Relaxed structures: CaPtSi

Films of CaPtSi with (010) faces were cut to different thicknesses. Each has the bulk's composition, and bare surfaces. The in-plane lattice was held at the bulk's, and all atoms relaxed.

CaPtSi (P21/c), relaxed in r2SCAN (VASP):
{"group": "P2_1/c", "cell": {"a": 5.941, "b": 5.883, "c": 7.707, "beta": 117.61}, "sites": [["Ca", "4e", 0.2036, 0.6294, 0.8864], ["Pt", "4e", 0.377, 0.1081, 0.8093], ["Si", "4e", 0.2372, 0.1221, 0.0546]]}

CaPtSi (P21/c), relaxed in PBEsol (VASP):
{"group": "P2_1/c", "cell": {"a": 5.854, "b": 5.747, "c": 7.684, "beta": 116.9}, "sites": [["Ca", "4e", 0.2053, 0.6268, 0.8858], ["Pt", "4e", 0.3793, 0.1086, 0.8081], ["Si", "4e", 0.2265, 0.1196, 0.0492]]}

The (010) surface of CaPtSi (P21/c), 5.7 Å film, relaxed in r2SCAN (VASP):
12
Lattice="5.9429 0.0198 0 -2.3925 6.8203 0 0 0 17.4978" pbc="T T F"
Ca -0.285 2.416 6.457
Pt 2.545 1.498 6.615
Si -1.16 6.448 6.605
Ca 1.873 6.128 7.804
Pt -1.19 4.674 8.052
Si 2.91 3.142 8.179
Si 0.64 3.699 9.318
Pt 4.74 2.166 9.446
Ca 1.677 0.713 9.694
Si 4.711 0.392 10.892
Pt 1.005 5.342 10.883
Ca 3.835 4.424 11.041

The (010) surface of CaPtSi (P21/c), 5.7 Å film, relaxed in PBEsol (VASP):
12
Lattice="5.8544 0.0009 0 -2.3786 6.8521 0 0 0 17.4978" pbc="T T F"
Ca -0.263 2.412 6.503
Si -1.176 6.465 6.62
Pt 2.533 1.469 6.663
Ca 1.824 6.14 7.835
Pt -1.176 4.703 8.081
Si 2.836 3.171 8.177
Si 0.64 3.682 9.321
Pt 4.652 2.15 9.417
Ca 1.651 0.713 9.662
Pt 0.942 5.384 10.835
Si 4.652 0.388 10.878
Ca 3.739 4.441 10.995

The (010) surface of CaPtSi (P21/c), 8.6 Å film, relaxed in r2SCAN (VASP):
18
Lattice="5.9429 0.0198 0 -2.3925 6.8203 0 0 0 20.3716" pbc="T T F"
Ca -0.198 2.447 6.453
Pt 2.616 1.482 6.567
Si -1.052 6.401 6.558
Ca 1.97 6.107 7.766
Si 3.012 3.152 8.106
Pt -1.092 4.678 8.068
Ca 1.677 0.781 9.44
Pt 4.889 2.141 9.396
Si 0.694 3.777 9.412
Ca 3.452 4.201 10.931
Si 4.862 0.377 10.96
Pt 0.721 5.541 10.976
Pt 3.076 1.278 12.304
Si -1.156 6.552 12.266
Ca 0.195 2.687 12.605
Si 3.116 3.001 13.813
Pt -1.551 4.883 13.805
Ca 1.577 5.867 13.918

The (010) surface of CaPtSi (P21/c), 8.6 Å film, relaxed in PBEsol (VASP):
18
Lattice="5.8544 0.0009 0 -2.3786 6.8521 0 0 0 20.3716" pbc="T T F"
Ca -0.197 2.45 6.544
Si -1.056 6.418 6.613
Pt 2.603 1.462 6.654
Ca 1.918 6.125 7.829
Si 2.919 3.199 8.14
Pt -1.085 4.711 8.143
Ca 1.648 0.79 9.438
Pt 4.778 2.127 9.421
Si 0.703 3.751 9.427
Si 4.819 0.326 10.944
Ca 3.386 4.217 10.934
Pt 0.662 5.553 10.95
Pt 3.031 1.286 12.229
Si -1.198 6.625 12.232
Ca 0.18 2.699 12.542
Pt -1.513 4.888 13.718
Si 3.061 2.993 13.758
Ca 1.541 5.877 13.827

The (010) surface of CaPtSi (P21/c), 11.5 Å film, relaxed in r2SCAN (VASP):
24
Lattice="5.9429 0.0198 0 -2.3925 6.8203 0 0 0 23.2454" pbc="T T F"
Ca -0.315 2.446 6.405
Pt 2.494 1.497 6.538
Si -1.179 6.413 6.501
Ca 1.846 6.103 7.69
Pt -1.202 4.684 8.006
Si 2.896 3.163 8.082
Pt 4.78 2.163 9.344
Ca 1.573 0.74 9.42
Si 0.595 3.797 9.359
Si 4.677 0.388 10.854
Ca 3.385 4.24 10.894
Pt 0.628 5.517 10.987
Pt 2.922 1.324 12.258
Ca 0.165 2.6 12.352
Si -1.127 6.452 12.391
Ca 1.978 6.101 13.825
Si 2.955 3.043 13.886
Pt -1.23 4.677 13.902
Pt 4.752 2.156 15.24
Si 0.654 3.677 15.164
Ca 1.704 0.738 15.556
Si 4.729 0.428 16.745
Pt 1.057 5.343 16.707
Ca 3.866 4.394 16.84

The (010) surface of CaPtSi (P21/c), 11.5 Å film, relaxed in PBEsol (VASP):
24
Lattice="5.8544 0.0009 0 -2.3786 6.8521 0 0 0 23.2454" pbc="T T F"
Ca -0.292 2.424 6.535
Si -1.17 6.419 6.585
Pt 2.503 1.457 6.663
Ca 1.815 6.103 7.793
Pt -1.182 4.692 8.094
Si 2.818 3.188 8.161
Pt 4.69 2.132 9.415
Si 0.604 3.777 9.419
Ca 1.572 0.738 9.454
Si 4.678 0.314 10.899
Ca 3.328 4.236 10.926
Pt 0.582 5.523 11.026
Pt 2.894 1.33 12.219
Ca 0.148 2.617 12.32
Si -1.202 6.54 12.347
Si 2.872 3.076 13.826
Pt -1.214 4.721 13.83
Ca 1.903 6.116 13.791
Si 0.658 3.665 15.085
Pt 4.658 2.161 15.151
Ca 1.661 0.75 15.453
Pt 0.973 5.396 16.582
Si 4.645 0.434 16.66
Ca 3.768 4.429 16.71
